Relaxed structures: In4NP3

One point defect at a time was put into In4NP3: N vacancy; P-on-In antisite (next to 1 N). The perfect cell has 32 atoms. Its lattice was held, and the atoms relaxed.

In4NP3 (Pmm2), relaxed in r2SCAN+D3(BJ) (our DFT code):
{"group": "Pmm2", "cell": {"a": 3.995, "b": 8.065, "c": 5.595}, "sites": [["In", "1a", 0, 0, 0.9421], ["In", "1b", 0, 0.5, 0.0227], ["In", "2h", 0.5, 0.2219, 0.5218], ["N", "1c", 0.5, 0, 0.7474], ["P", "1d", 0.5, 0.5, 0.7483], ["P", "2g", 0, 0.2321, 0.248]]}

In4NP3 (Pmm2), relaxed in LDA (SIESTA):
{"group": "Pmm2", "cell": {"a": 3.981, "b": 8.031, "c": 5.581}, "sites": [["In", "1a", 0, 0, 0.943], ["In", "1b", 0, 0.5, 0.022], ["In", "2h", 0.5, 0.2218, 0.5213], ["N", "1c", 0.5, 0, 0.7482], ["P", "1d", 0.5, 0.5, 0.748], ["P", "2g", 0, 0.2323, 0.2482]]}

A neutral N vacancy in In4NP3 (Pmm2), 32-atom cell, spin-polarized, relaxed in r2SCAN (our DFT code):
{"group": "Fmm2", "cell": {"a": 16.033, "b": 16.196, "c": 11.25}, "sites": [["In", "8c", 0, 0.1052, 0.3536], ["In", "8c", 0, 0.1102, 0.8679], ["In", "8d", 0.1203, 0, 0.6519], ["In", "8d", 0.1401, 0, 0.1589], ["In", "16e", 0.1239, 0.2487, 0.6132], ["In", "16e", 0.2484, 0.1118, 0.8651], ["N", "4a", 0, 0, 0.7536], ["N", "8d", 0.2394, 0, 0.7546], ["P", "8b", 0.25, 0.25, 0.2488], ["P", "8c", 0, 0.2499, 0.2518], ["P", "16e", 0.1233, 0.1154, 0.4972], ["P", "16e", 0.1252, 0.1156, 0.0046]]}

A neutral N vacancy in In4NP3 (Pmm2), 32-atom cell, spin-polarized, relaxed in PBEsol (our DFT code):
{"group": "Fmm2", "cell": {"a": 15.965, "b": 16.12, "c": 11.201}, "sites": [["In", "8c", 0, 0.1037, 0.351], ["In", "8c", 0, 0.1101, 0.8679], ["In", "8d", 0.1205, 0, 0.652], ["In", "8d", 0.1394, 0, 0.1601], ["In", "16e", 0.1235, 0.2483, 0.613], ["In", "16e", 0.2484, 0.1119, 0.8655], ["N", "4a", 0, 0, 0.7532], ["N", "8d", 0.2399, 0, 0.7549], ["P", "8b", 0.25, 0.25, 0.2486], ["P", "8c", 0, 0.2497, 0.2526], ["P", "16e", 0.1228, 0.1151, 0.4965], ["P", "16e", 0.1249, 0.1154, 0.0054]]}

A neutral N vacancy in In4NP3 (Pmm2), 32-atom cell, spin-polarized, relaxed in r2SCAN+D3(BJ) (our DFT code):
{"group": "Fmm2", "cell": {"a": 15.981, "b": 16.131, "c": 11.19}, "sites": [["In", "8c", 0, 0.1042, 0.3519], ["In", "8c", 0, 0.1103, 0.868], ["In", "8d", 0.1204, 0, 0.6519], ["In", "8d", 0.1392, 0, 0.1602], ["In", "16e", 0.1237, 0.2485, 0.6129], ["In", "16e", 0.2483, 0.1119, 0.8654], ["N", "4a", 0, 0, 0.7534], ["N", "8d", 0.2395, 0, 0.7546], ["P", "8b", 0.25, 0.25, 0.2487], ["P", "8c", 0, 0.2497, 0.2522], ["P", "16e", 0.123, 0.1153, 0.4967], ["P", "16e", 0.125, 0.1154, 0.005]]}

A neutral N vacancy in In4NP3 (Pmm2), 32-atom cell, spin-polarized, relaxed in LDA (SIESTA):
{"group": "Fmm2", "cell": {"a": 15.923, "b": 16.062, "c": 11.162}, "sites": [["In", "8c", 0, 0.1018, 0.3488], ["In", "8c", 0, 0.1101, 0.8684], ["In", "8d", 0.1208, 0, 0.6512], ["In", "8d", 0.1375, 0, 0.1623], ["In", "16e", 0.1232, 0.2483, 0.613], ["In", "16e", 0.2483, 0.112, 0.866], ["N", "4a", 0, 0, 0.7527], ["N", "8d", 0.2401, 0, 0.7547], ["P", "8b", 0.25, 0.25, 0.2483], ["P", "8c", 0, 0.2493, 0.253], ["P", "16e", 0.1223, 0.1152, 0.4958], ["P", "16e", 0.1249, 0.1152, 0.0058]]}

A neutral P-on-In antisite (next to 1 N) in In4NP3 (Pmm2), 32-atom cell, relaxed in r2SCAN (our DFT code) (doubtful: the result may have an error that comes from the set-up or the analysis):
32
Lattice="-8.0164 0 5.6251 8.0164 0 5.6251 0 8.098 -5.6251" pbc="T T T"
In 2.004 6.252 -2.752
In -2.038 6.281 -2.701
P -1.94 4.071 -1.366
P 2.004 4.067 -1.405
N 2.004 7.967 -1.42
N -1.92 8.084 -1.439
N 5.929 8.084 -1.439
In -3.826 8.091 -0.311
In 0.066 8.053 -0.285
In 3.942 8.053 -0.285
In 0.072 4.115 0.217
In 3.936 4.115 0.217
P -3.975 6.17 1.337
P 7.983 6.17 1.337
P 0.024 1.874 1.379
P 0.244 6.287 1.596
P 3.764 6.287 1.596
In -1.988 1.818 2.943
In -1.97 6.281 2.924
In 2.004 1.672 2.973
P 2.004 6.603 3.144
P 2.004 3.958 4.035
N 2.004 8.062 3.961
P -2.068 4.071 4.259
In -0.182 8.091 5.314
In 0.061 4.01 5.625
In 3.947 4.01 5.625
P -4.032 1.874 7.004
P -0.032 1.89 6.999
P 4.04 1.89 6.999
In 2.004 1.895 8.475
In -2.02 1.818 8.568

A neutral P-on-In antisite (next to 1 N) in In4NP3 (Pmm2), 32-atom cell, relaxed in PBEsol (our DFT code) (doubtful: the result may have an error that comes from the set-up or the analysis):
32
Lattice="-7.9825 0 5.6003 7.9825 0 5.6003 0 8.0602 -5.6003" pbc="T T T"
P -0.039 6.158 -4.25
In 1.996 6.238 -2.727
In -2.034 6.252 -2.671
P -1.938 4.046 -1.356
N -1.924 8.049 -1.424
N 1.996 7.966 -1.413
N 5.915 8.049 -1.424
In -3.851 8.046 -0.332
In 0.061 8.029 -0.3
In 3.931 8.029 -0.3
In 0.075 4.086 0.208
In 3.916 4.086 0.208
P 0.024 1.863 1.373
P -3.952 6.158 1.35
P 0.242 6.253 1.58
P 3.749 6.253 1.58
In -1.985 1.806 2.929
In -1.957 6.252 2.93
In 1.996 1.712 2.96
P 1.996 6.486 3.067
P 1.996 4.053 4.003
N 1.996 7.921 3.964
P -5.987 4.037 4.188
P -2.053 4.046 4.244
In -0.141 8.046 5.268
In 0.058 4.013 5.623
In 3.933 4.013 5.623
P -4.015 1.863 6.974
P -0.017 1.881 6.967
P 4.008 1.881 6.967
In -2.007 1.806 8.529
In 1.996 1.829 8.468

A neutral P-on-In antisite (next to 1 N) in In4NP3 (Pmm2), 32-atom cell, relaxed in r2SCAN+D3(BJ) (our DFT code) (doubtful: the result may have an error that comes from the set-up or the analysis):
32
Lattice="-7.9903 0 5.595 7.9903 0 5.595 0 8.0654 -5.595" pbc="T T T"
In 1.998 6.224 -2.741
In -2.028 6.254 -2.687
P -1.93 4.054 -1.357
P 1.998 4.053 -1.395
N 1.998 7.93 -1.406
N -1.916 8.05 -1.428
N 5.911 8.05 -1.428
In 0.062 8.019 -0.285
In 3.933 8.019 -0.285
In -3.834 8.061 -0.323
In 0.073 4.099 0.225
In 3.922 4.099 0.225
P -3.963 6.147 1.324
P 7.958 6.147 1.324
P 0.025 1.863 1.372
P 0.247 6.263 1.597
P 3.748 6.263 1.597
In -1.981 1.812 2.927
In 5.976 1.812 2.927
In -1.967 6.254 2.908
In 1.998 1.662 2.961
P 1.998 6.568 3.134
P 1.998 3.948 3.993
N 1.998 8.033 3.952
P -2.065 4.054 4.238
In -0.161 8.061 5.272
In 0.066 3.996 5.59
In 3.929 3.996 5.59
P -4.021 1.863 6.967
P -0.03 1.883 6.96
P 4.025 1.883 6.96
In 1.998 1.89 8.434

A neutral P-on-In antisite (next to 1 N) in In4NP3 (Pmm2), 32-atom cell, relaxed in LDA (SIESTA) (doubtful: the result may have an error that comes from the set-up or the analysis):
32
Lattice="-7.9617 0 5.5808 7.9617 0 5.5808 0 8.0308 -5.5808" pbc="T T T"
In -2.026 6.226 -2.669
In 1.99 6.205 -2.728
P -1.928 4.031 -1.352
P 1.99 4.028 -1.401
N 1.99 7.914 -1.398
N -1.917 8.017 -1.417
N 5.898 8.017 -1.417
In -3.85 8.022 -0.33
In 0.059 7.994 -0.284
In 3.922 7.994 -0.284
In 0.075 4.074 0.214
In 3.906 4.074 0.214
P -3.944 6.129 1.336
P 7.925 6.129 1.336
P 0.023 1.854 1.372
P 0.239 6.228 1.583
P 3.742 6.228 1.583
In 1.99 1.674 2.949
In -1.982 1.8 2.915
In -1.955 6.226 2.912
P 1.99 6.476 3.096
P 1.99 4.009 3.958
N 1.99 7.947 3.967
P -2.052 4.031 4.229
In -0.131 8.022 5.25
In 0.068 3.998 5.58
In 3.913 3.998 5.58
P -0.017 1.884 6.938
P 3.998 1.884 6.938
P -4.004 1.854 6.953
In 1.99 1.847 8.43
In -1.999 1.8 8.496
